Relaxed structures: Co2PSb

In Co2PSb, every Sb atom was replaced by Ge, As or Bi. Each began in the structure of Co2PSb, and the atoms and the lattice relaxed within its symmetry.

Co2PBi (P-6m2), held on the lattice of Co2PSb, relaxed in PBEsol (VASP):
{"group": "P-6m2", "cell": {"a": 3.557, "c": 5.076}, "sites": [["Bi", "1f", "2/3", "1/3", 0.5], ["Co", "2h", "1/3", "2/3", 0.2184], ["P", "1a", 0, 0, 0]]}
